Zr3ScFeCo3 (C2/c)

This crystal was modelled from Sc4FeCo3 (I4/mmm) by replacing 75% of the Sc by Zr in an ordered pattern.

How was it computed?
r2SCAN: meta-GGA DFT (VASP), gave the structure
PBEsol: plane-wave DFT (VASP), relaxed for itself
MACE-MPA-0: machine-learned potential, relaxed for itself

Computing times, on virtual CPUs of a shared Intel Xeon server
Method | k-points | One run
r2SCAN (VASP) | 6×6×6 | not given
PBEsol (VASP) | 6×6×6 | not given
MACE-MPA-0 | n/a | under 1 s on 1 CPU
PBEsol+DMFT (w2dynamics) | 6×6×6 | 16 min on 16 CPUs
One run is the wall time to compute the 16-atom cell from scratch, at fixed geometry with those k-points, plus any analysis of its bands, orbitals and charges, which differs between methods. DMFT's k-points and times are for primitive cells, which can have fewer atoms, and one run covers its bands and all the iterations of its loop.

r2SCAN tends to overstate a metal's moments. Bulk Zr3ScFeCo3 was computed with parallel spins. At its relaxed geometry under PBEsol, one antiparallel start ends about 30 meV per magnetic atom higher, and no other order was tried. That test may not hold for r2SCAN, which finds much larger moments.

What does the calculation predict?
Property | r2SCAN | PBEsol | MACE-MPA-0
Formation energy (eV/atom) | −0.289 | −0.313 | −0.284
Spin moment per atom (μB) | 0.32 | 0.25 | n/a
Volume per atom (Å³) | 16.17 | 15.28 | 15.96
Bulk modulus (GPa) | n/a | n/a | 126

It has no band gap in r2SCAN. Dynamical mean-field theory (PBEsol+DMFT in w2dynamics; U = 7.3 eV and J = 0.88 eV on Co d; U = 6.6 eV and J = 0.82 eV on Fe d) describes the paramagnet at 600 K. Such results depend on U and J. The paramagnet is a Fermi liquid. It has a mass enhancement of 1.8 and no large unscreened d moment.

What is known of its stability?
At 0 K, MACE-MPA-0 finds no imaginary vibration in a supercell of 64 atoms. Its r2SCAN energy of mixing from Sc4FeCo3 and Zr4FeCo3 in the I4/mmm structure is −36 meV/atom.

Where are the atoms?
The crystal is monoclinic (C2/c). Its primitive cell in POSCAR format:
Zr3ScFeCo3
1.0
-4.5163 4.4976 0
-4.5142 -4.4955 0
2.2571 2.2477 6.3719
Zr Sc Fe Co
6 2 2 6
Direct
0.75 0.3751 0.2502
0.25 0.8738 0.2476
0.75 0.1262 0.7524
0.25 0.6249 0.7498
0.75 0.8718 0.2436
0.25 0.1282 0.7564
0.25 0.3753 0.2506
0.75 0.6247 0.7494
0 0 0
0.5 0.5 0
0 0.5 0
0.5 0 0
0.0003 0.2458 0.501
0.4997 0.7552 0.501
0.5003 0.2448 0.499
0.9997 0.7542 0.499